La2Cu9Mn3P7 (Pm)

The starting structure is Materials Project mp-1191431.

VASP relaxed the atoms and the lattice in PBE, with PBE PAW potentials (P, Mn_pv, Cu, La), a 520 eV cutoff, Gaussian smearing of 0.1 eV and 3×3×7 k-points along the computed cell's own vectors. The spins are collinear and spin–orbit coupling is left out, so no moment has an orbital part. An atom's moment is the part within a sphere round it, so the atoms' moments needn't add up to the cell's. In a test, such moments on V to Ni lay typically 0.2 to 0.4 μB from measured ordered moments. In a test, a search of spin orders like the one below ended with antiparallel spins for three in four known antiferromagnets, and with parallel ones for seven in eight ferromagnets.

Computing times, on virtual CPUs of a shared Intel Xeon server
Method | k-points | Work | Runs | Total CPU time
PBE (VASP) | 3×3×7 | 1 cell of 21 atoms, relaxed | 10 | 6.8 h
A total includes any relaxation, mostly from another method's geometry, and further runs for band edges, spin states, other properties or references, whose cells and meshes can differ.

The relaxed crystal lies within 0.1 Å of the higher symmetry P-6. In a test of crystals so near a higher symmetry, about one in twenty had stopped over 1 meV per atom short of its minimum. The PBE formation energy is against the pure elements, each relaxed by the same method, and has no fitted corrections. In a test on known compounds, such values lay typically 0.05 eV per atom from measured enthalpies, and over 0.18 in one case of ten. It doesn't show whether the crystal is stable against other compounds.

Net spin moment of the 21-atom cell: PBE gives 4.46 μB
Formation energy: PBE gives −0.467 eV/atom
Volume: PBE gives 14.77 Å³ per atom

In PBE the state given has antiparallel spins that don't cancel, and no gap or one of under 0.1 eV. Its spins started with sizes of 4 μB on Mn. The crystal was first relaxed from a start with parallel spins, and one other pattern of signs was then tried at that geometry. That lay 155 meV per atom of Mn below the first state, so it was relaxed in its turn and is the one given. The first had parallel spins, with a net moment of 11.66 μB for this cell. An order that wasn't tried may lie lower. The relaxation kept the symmetry of the atoms and their starting spins. Any distortions of under 0.02 Å were then averaged out. The crystal started in the space group P-6 and ended in Pm. That change may belong to this one state at 0 K, and need not be seen in a sample.

The crystal is monoclinic (Pm). Its 21-atom cell in extended XYZ format, in Å:
21
Lattice="9.5987 -0.0049 0 -4.8036 8.306 0 0 0 3.8928" pbc="T T T"
P -1.399 7.332 0
P 2.261 5.847 0
P -0.861 3.425 0
P 2.493 2.44 1.946
P 5.676 4.915 1.946
P 6.222 0.944 1.946
P 0.001 0.012 0
Mn -3.357 7.308 1.946
Mn 3.161 7.57 1.946
Mn 0.166 1.707 1.946
Cu -2.534 5.227 0
Cu 0.976 7.878 0
Cu 1.529 3.502 0
Cu 2.106 0.986 0
Cu 4.604 6.008 0
Cu 7.691 1.321 0
Cu 3.855 0.351 1.946
Cu 3.189 4.798 1.946
Cu 7.374 3.139 1.946
La 4.795 2.773 0
La 0 5.527 1.946

Spin moments in μB, in the same order of atoms:
PBE: 0.02 0.03 −0.01 0.03 0.01 −0.02 0.02 3.67 3.64 −3.52 0.03 0.04 0.00 0.02 0.04 0.01 0.03 0.03 0.00 0.04 0.02